Relaxed structures: TaAlCo3Cu

In TaAlCo3Cu, every Cu atom was replaced by Ni, Rh or Ir. Each began in the structure of TaAlCo3Cu, and the atoms and the lattice relaxed within its symmetry.

TaAlCo3Cu (R3m), spin-polarized, relaxed in PBEsol (GPAW):
{"group": "R3m", "cell": {"a": 4.726, "c": 11.31}, "sites": [["Al", "3a", 0, 0, 0.748], ["Co", "9b", 0.1675, 0.335, 0.2101], ["Cu", "3a", 0, 0, 0.3768], ["Ta", "3a", 0, 0, 0.9948]]}
